Crystal record: Ir3CuAl4 (P4/mmm)

The starting structure is a calculated one from the Alexandria database (agm005987706).

We optimised the atoms and lattice with plane-wave r2SCAN in our DFT code, keeping the symmetry. For comparison we relaxed it with PBEsol (our DFT code) and the machine-learned potential MACE-MPA-0.

Computing times, on virtual CPUs of a shared AMD EPYC server
Method | k-points | One run
r2SCAN (our DFT code) | 14×14×4 | 65 s on 1 CPU
r2SCAN (VASP) | 14×14×4 | not given
PBEsol (our DFT code) | 14×14×4 | 47 s on 1 CPU
HSE06 (our DFT code) | 13×13×4 | 58 s on 8 CPUs
MACE-MPA-0 | n/a | under 1 s on 1 CPU
One run is the wall time to compute the 8-atom cell from scratch, at fixed geometry with those k-points, plus any analysis of its bands, orbitals and charges, which differs between methods.

The density of states is a broadened average over interpolated bands, and can be 20% or more from the value at the Fermi level itself.

Property | r2SCAN | PBEsol | MACE-MPA-0
Formation energy (eV/atom) | −0.844 | −0.759 | −0.769
Volume per atom (Å³) | 13.28 | 13.23 | 13.48
Bulk modulus (GPa) | n/a | 211 | 223
Density of states at E_F (states/eV per atom) | 0.19 | 0.21 | n/a
Shear modulus (GPa) | n/a | 107 | 93
Debye temperature from elasticity (K) | n/a | 424 | 398
Highest phonon at Γ (cm⁻¹) | n/a | 433 | 381

It has no band gap in r2SCAN. It has none in HSE06 either.

At 0 K, PBEsol finds no imaginary vibration at the zone centre.

{"space_group": "P4/mmm (No. 123)", "abc_angstrom": [2.97, 2.97, 12.044], "angles": [90, 90, 90], "sites": [["Al", "2h", 0.5, 0.5, 0.1265], ["Al", "2h", 0.5, 0.5, 0.3787], ["Cu", "1b", 0, 0, 0.5], ["Ir", "1a", 0, 0, 0], ["Ir", "2g", 0, 0, 0.2531]]}